Relaxed structures: WGeSi

One point defect at a time was put into WGeSi: Ge-on-Si antisite; W vacancy. The perfect cell has 36 atoms. Its lattice was held, and the atoms relaxed.

A neutral Ge-on-Si antisite in WGeSi (Cmcm), 36-atom cell, relaxed in PBEsol (VASP):
{"group": "Imm2", "cell": {"a": 9.203, "b": 13.825, "c": 8.005}, "sites": [["Ge", "2a", 0, 0, 0.0405], ["Ge", "2b", 0, 0.5, 0.2093], ["Ge", "2b", 0, 0.5, 0.5409], ["Ge", "4c", 0.2498, 0.5, 0.7099], ["Ge", "4d", 0, 0.1665, 0.5403], ["Ge", "4d", 0, 0.3318, 0.0381], ["Ge", "8e", 0.2498, 0.3335, 0.2107], ["Si", "2a", 0, 0, 0.7114], ["Si", "4c", 0.2473, 0, 0.5373], ["Si", "4d", 0, 0.1664, 0.2113], ["Si", "4d", 0, 0.3332, 0.7109], ["Si", "8e", 0.2499, 0.1668, 0.0392], ["W", "2a", 0, 0, 0.3794], ["W", "2b", 0, 0.5, 0.8765], ["W", "4c", 0.2479, 0, 0.8716], ["W", "4d", 0, 0.1664, 0.8797], ["W", "4d", 0, 0.332, 0.3811], ["W", "8e", 0.2499, 0.1666, 0.3705]]}

A neutral W vacancy in WGeSi (Cmcm), 36-atom cell, relaxed in PBEsol (VASP):
{"group": "Imm2", "cell": {"a": 9.203, "b": 13.825, "c": 8.005}, "sites": [["Ge", "2a", 0, 0, 0.0446], ["Ge", "2b", 0, 0.5, 0.5409], ["Ge", "4c", 0.2379, 0.5, 0.7178], ["Ge", "4d", 0, 0.1659, 0.5403], ["Ge", "4d", 0, 0.3464, 0.0283], ["Ge", "8e", 0.2498, 0.3327, 0.2097], ["Si", "2a", 0, 0, 0.7131], ["Si", "2b", 0, 0.5, 0.2175], ["Si", "4c", 0.2475, 0, 0.5365], ["Si", "4d", 0, 0.1683, 0.2079], ["Si", "4d", 0, 0.3314, 0.711], ["Si", "8e", 0.2469, 0.1665, 0.0396], ["W", "2a", 0, 0, 0.3797], ["W", "4c", 0.2486, 0.5, 0.3717], ["W", "4d", 0, 0.1657, 0.8789], ["W", "4d", 0, 0.3314, 0.3785], ["W", "8e", 0.2489, 0.3338, 0.8714]]}
